Tetragonal Ni2Cu2Al3 from first principles

This crystal was built from Co2Cu2Al3 (I4mm; itself made from Al by substitution) by replacing Co by Ni.

How was it computed?
Structure relaxed by r2SCAN in a DFT program. Relaxed separately: the hybrid HSE06 and the machine-learned potential PET-OMat-S.

Computing times, on virtual CPUs of a shared AMD EPYC server
Method | k-points | One run
r2SCAN | 13×13×13 | 2.3 min on 1 CPU
r2SCAN+rVV10 | 13×13×13 | 84 s on 1 CPU
HSE06 | 11×11×11 | 47 s on 16 CPUs
PET-OMat-S | n/a | under 1 s on 1 CPU
PBEsol+DMFT (w2dynamics) | 12×12×12 | not given
One run is the wall time to compute the 7-atom cell from scratch, at fixed geometry with those k-points, plus any analysis of its bands, orbitals and charges, which differs between methods. DMFT's k-points and times are for primitive cells, which can have fewer atoms, and one run covers its bands and all the iterations of its loop.

The properties listed below are for a state with no moment on Ni. HSE06 tends to make a metal's bands too wide and its moments too large, so a GGA is often nearer to measurement. The density of states is a broadened average over interpolated bands, and can be 20% or more from the value at the Fermi level itself.

What does the calculation predict?
Formation energy (eV/atom): r2SCAN gives −0.424, HSE06 gives −0.444, PET-OMat-S gives −0.412
Volume per atom (Å³): r2SCAN gives 12.06, HSE06 gives 12.23, PET-OMat-S gives 12.36
Bulk modulus (GPa): PET-OMat-S gives 142
Density of states at E_F (states/eV per atom): r2SCAN gives 0.33, HSE06 gives 0.24

It has no band gap in r2SCAN, and the states at the Fermi level are mainly Ni d and Al p. It has none in HSE06 either. The force field EAM has no result, as it relaxes the crystal to another structure. Dynamical mean-field theory (PBEsol+DMFT in w2dynamics; U = 8.5 eV and J = 0.93 eV on Ni d) describes the paramagnet at 600 K. Such results depend on U and J. The paramagnet is a Fermi liquid. It has a mass enhancement of 1.1 and no large unscreened d moment.

What is known of its stability?
At 0 K, PET-OMat-S finds no imaginary vibration in a supercell of 28 atoms.

Where are the atoms?
Tetragonal, I4mm (No. 107), with a = 2.921 Å, c = 19.787 Å
Al 2a (0, 0, 0.9984), 2a (0, 0, 0.1392), 2a (0, 0, 0.2930)
Ni 2a (0, 0, 0.5697), 2a (0, 0, 0.8564)
Cu 2a (0, 0, 0.7156), 2a (0, 0, 0.4277)